Relaxed structures: Sc2BiFeO6

Biaxial strain was applied to Sc2BiFeO6 in the (11-20) plane. Positive strain is tensile. Indices refer to the conventional cell of the ordered crystal (R3). The atoms and the rest of the lattice relaxed, so that the only stress is the imposed one.

Sc2BiFeO6 (R3), spin-polarized, relaxed in PBEsol (VASP):
{"group": "R3", "cell": {"a": 5.428, "c": 14.216}, "sites": [["Bi", "3a", 0, 0, 0.9989], ["Fe", "3a", 0, 0, 0.2202], ["O", "9b", 0.0364, 0.678, 0.7856], ["O", "9b", 0.0889, 0.3528, 0.282], ["Sc", "3a", 0, 0, 0.5091], ["Sc", "3a", 0, 0, 0.7228]]}

Sc2BiFeO6 (R3), +1.5% biaxial strain in the (11-20) plane, spin-polarized, relaxed in PBEsol (VASP):
10
Lattice="4.1742 -2.8846 2.6921 0.3639 -5.755 0.016 4.165 -2.8699 -2.6627" pbc="T T T"
Bi 4.159 -2.89 -2.654
O 5.61 -6.876 -1.486
O 5.252 -4.217 -1.022
O 2.531 -6.26 -0.833
Sc 6.294 -8.307 0.03
Sc 4.435 -5.872 0.015
Fe 1.93 -2.529 0.024
O 4.16 -7.978 0.496
O 6.277 -6.376 1.047
O 4.02 -5.127 1.932

Sc2BiFeO6 (R3), +3% biaxial strain in the (11-20) plane, spin-polarized, relaxed in PBEsol (VASP):
10
Lattice="4.2413 -2.9356 2.6737 0.3693 -5.8401 0.0352 4.2211 -2.9039 -2.6085" pbc="T T T"
Bi 4.218 -2.96 -2.59
O 5.682 -6.97 -1.45
O 5.334 -4.284 -0.972
O 2.572 -6.34 -0.795
Sc 4.504 -5.972 0.035
Sc 6.39 -8.418 0.067
Fe 1.976 -2.564 0.054
O 4.221 -8.091 0.524
O 6.363 -6.465 1.06
O 4.063 -5.197 1.926

Sc2BiFeO6 (R3), +4.5% biaxial strain in the (11-20) plane, spin-polarized, relaxed in PBEsol (VASP):
10
Lattice="4.3094 -2.9887 2.6607 0.3747 -5.9252 0.0595 4.2764 -2.9361 -2.5513" pbc="T T T"
Bi 4.276 -3.032 -2.52
O 5.753 -7.062 -1.404
O 5.415 -4.353 -0.923
O 2.615 -6.413 -0.754
Sc 6.486 -8.528 0.116
Sc 4.571 -6.071 0.061
Fe 2.029 -2.605 0.093
O 4.284 -8.205 0.561
O 6.451 -6.55 1.082
O 4.097 -5.266 1.923

Sc2BiFeO6 (R3), +4.5% biaxial strain in the (11-20) plane, other dimensions held, spin-polarized, relaxed in PBEsol (VASP):
10
Lattice="4.2928 -2.9623 2.714 0.3746 -5.9251 0 4.2928 -2.9623 -2.714" pbc="T T T"
O 5.751 -7.059 -1.528
O 5.404 -4.331 -1.039
O 2.597 -6.401 -0.872
Sc 6.468 -8.53 -0.009
Sc 4.582 -6.06 -0.004
Fe 2.05 -2.665 0.029
Bi 0.063 -0.124 0.004
O 4.275 -8.192 0.474
O 6.436 -6.536 1.037
O 4.076 -5.248 1.909
